Relaxed structures: GaAs

Biaxial strain was applied to GaAs in the (001) plane. Positive strain is tensile. The atoms and the rest of the lattice relaxed, so that the only stress is the imposed one.

GaAs (F-43m), -1.5% biaxial strain in the (001) plane, relaxed in PBEsol (Quantum ESPRESSO):
{"group": "I-4m2", "cell": {"a": 3.945, "c": 5.738}, "sites": [["As", "2d", 0, 0.5, 0.75], ["Ga", "2a", 0, 0, 0]]}

GaAs (F-43m), -1.5% biaxial strain in the (001) plane, relaxed in PBE+D4 (VASP):
{"group": "I-4m2", "cell": {"a": 3.946, "c": 5.743}, "sites": [["As", "2d", 0, 0.5, 0.75], ["Ga", "2a", 0, 0, 0]]}

GaAs (F-43m), -1.5% biaxial strain in the (001) plane, relaxed in MS2 (VASP):
{"group": "I-4m2", "cell": {"a": 3.932, "c": 5.738}, "sites": [["As", "2d", 0, 0.5, 0.75], ["Ga", "2a", 0, 0, 0]]}

GaAs (F-43m), -3% biaxial strain in the (001) plane, relaxed in PBE+D4 (VASP):
{"group": "I-4m2", "cell": {"a": 3.886, "c": 5.819}, "sites": [["As", "2d", 0, 0.5, 0.75], ["Ga", "2a", 0, 0, 0]]}

GaAs (F-43m), -3% biaxial strain in the (001) plane, relaxed in MS2 (VASP):
{"group": "I-4m2", "cell": {"a": 3.872, "c": 5.81}, "sites": [["As", "2d", 0, 0.5, 0.75], ["Ga", "2a", 0, 0, 0]]}

GaAs (F-43m), -4.5% biaxial strain in the (001) plane, relaxed in PBEsol (Quantum ESPRESSO):
{"group": "I-4m2", "cell": {"a": 3.825, "c": 5.89}, "sites": [["As", "2d", 0, 0.5, 0.75], ["Ga", "2a", 0, 0, 0]]}

GaAs (F-43m), -4.5% biaxial strain in the (001) plane, relaxed in PBE+D4 (VASP):
{"group": "I-4m2", "cell": {"a": 3.826, "c": 5.895}, "sites": [["As", "2d", 0, 0.5, 0.75], ["Ga", "2a", 0, 0, 0]]}

GaAs (F-43m), -4.5% biaxial strain in the (001) plane, relaxed in MS2 (VASP):
{"group": "I-4m2", "cell": {"a": 3.812, "c": 5.882}, "sites": [["As", "2d", 0, 0.5, 0.75], ["Ga", "2a", 0, 0, 0]]}

GaAs (F-43m), -4.5% biaxial strain in the (001) plane, other dimensions held, relaxed in PBEsol (Quantum ESPRESSO):
{"group": "I-4m2", "cell": {"a": 3.825, "c": 5.664}, "sites": [["As", "2d", 0, 0.5, 0.75], ["Ga", "2a", 0, 0, 0]]}

GaAs (F-43m), -4.5% biaxial strain in the (001) plane, other dimensions held, relaxed in PBE+D4 (VASP):
{"group": "I-4m2", "cell": {"a": 3.826, "c": 5.666}, "sites": [["As", "2d", 0, 0.5, 0.75], ["Ga", "2a", 0, 0, 0]]}

GaAs (F-43m), -4.5% biaxial strain in the (001) plane, other dimensions held, relaxed in MS2 (VASP):
{"group": "I-4m2", "cell": {"a": 3.812, "c": 5.645}, "sites": [["As", "2d", 0, 0.5, 0.75], ["Ga", "2a", 0, 0, 0]]}
